Crystal record: Nb2Pt2Se5Te3 (Pm)

Nb2Pt2Se5Te3 was built from Hf2Pt2Se5Te3 (Pm; itself made from HfSe2 by substitution) by replacing Hf by Nb.

We optimised the atoms and lattice with plane-wave rev-vdW-DF2 in VASP, keeping the symmetry.

Computing times, on virtual CPUs of a shared AMD EPYC server
Method | k-points | One run
rev-vdW-DF2 (VASP) | 5×8×3 | 2.5 min on 4 CPUs
r2SCAN+rVV10 (VASP) | 5×8×3 | 6.6 min on 2 CPUs
HSE06 (VASP) | 3×4×1 | 5.2 min on 6 CPUs
One run is the wall time to compute the 12-atom cell from scratch, at fixed geometry with those k-points, plus any analysis of its bands, orbitals and charges, which differs between methods.

The density of states is a broadened average over interpolated bands, and can be 20% or more from the value at the Fermi level itself.

Method | Formation energy (eV/atom) | Volume per atom (Å³) | Density of states within 0.4 eV of E_F (states/eV per atom)
rev-vdW-DF2 | −0.472 | 23.14 | 0.45

It has no band gap in rev-vdW-DF2, and the states at the Fermi level are mainly Nb d, Pt d and Se p.

The crystal is monoclinic (Pm). Its primitive cell in extended XYZ format, in Å:
12
Lattice="6.0882 0 -0.5526 0 3.6696 0 -1.1886 0 12.5363" pbc="T T T"
Se 4.11 0 7.52
Se 3.7 0 1.058
Se 4.784 1.835 3.813
Se 0.727 1.835 1.931
Se 1.79 0 4.706
Te 3.285 1.835 10.733
Te 1.036 1.835 7.536
Te 0.193 0 10.552
Nb 6.037 0 -0.266
Nb -0.562 0 6.032
Pt 2.325 1.835 -0.087
Pt 3.162 1.835 5.837